Crystal record: Pt2Cl5F3 (Cm)

Pt2Cl5F3 was built from PdF4 (Fdd2) by replacing 62.5% of the F by Cl in an ordered pattern, then replacing Pd by Pt.

How was it computed?
Structure relaxed by PBEsol in our DFT code. Also run on that structure: G0W0@r2SCAN (VASP). Relaxed separately: the machine-learned potential MACE-MPA-0.

Computing times, on virtual CPUs of a shared AMD EPYC server
Method | k-points | One run
PBEsol (our DFT code) | 6×6×7 | 1.9 min on 1 CPU
r2SCAN (our DFT code) | 6×6×7 | 81 s on 1 CPU
TASK (VASP) | 6×6×7 | not given
PBE0 (our DFT code) | 3×3×3 | 96 s on 1 CPU
HSE06 (our DFT code) | 6×6×7 | 97 s on 8 CPUs
G0W0@r2SCAN (VASP) | 3×3×3 | not given
evGW@r2SCAN (VASP) | 2×2×3 | not given
MACE-MPA-0 | n/a | under 1 s on 1 CPU
One run is the wall time to compute the 10-atom cell from scratch, at fixed geometry with those k-points, plus any analysis of its bands, orbitals and charges, which differs between methods. Semilocal runs correct the energies, forces and stresses of PBE0 (our DFT code) for a coarse k-mesh, and a single run's time leaves them out.

The G0W0@r2SCAN k-mesh misses a band edge, which was reached by a step of 0.13 eV along the PBEsol bands. Spin-orbit coupling is left out of the properties listed below, though the crystal holds Pt.

What does the calculation predict?
Band gap (eV): PBEsol gives 0.56, G0W0@r2SCAN gives 2.23
Formation energy (eV/atom): PBEsol gives −0.738
Volume per atom (Å³): PBEsol gives 19.01, MACE-MPA-0 gives 19.68
Bulk modulus (GPa): MACE-MPA-0 gives 25
Shear modulus (GPa): MACE-MPA-0 gives 14

In PBEsol the gap is nearly direct; the valence edge is mainly Cl p and Pt d; the conduction edge is mainly Pt d and Cl p. evGW@r2SCAN tends to overestimate gaps. The self-consistent evGW@r2SCAN in the program VASP gives a band gap of 3.03 eV.

What is known of its stability?
At 0 K, PBEsol finds no imaginary vibration at the zone centre.

Where are the atoms?
The crystal is monoclinic (Cm). Its primitive cell in fractional coordinates:
a, b, c = 6.419, 6.419, 7.135 Å; α, β, γ = 53.71°, 53.71°, 73.34°
Cl 0.0345 0.4586 0.749
Cl 0.4586 0.0345 0.749
Cl 0.5561 0.9481 0.2455
Cl 0.9481 0.5561 0.2455
Cl 0.9975 0.9975 0.324
F 0.4565 0.4565 0.8449
F 0.4615 0.4615 0.2135
F 0.0442 0.0442 0.6667
Pt 0.024 0.024 0.979
Pt 0.2651 0.2651 0.237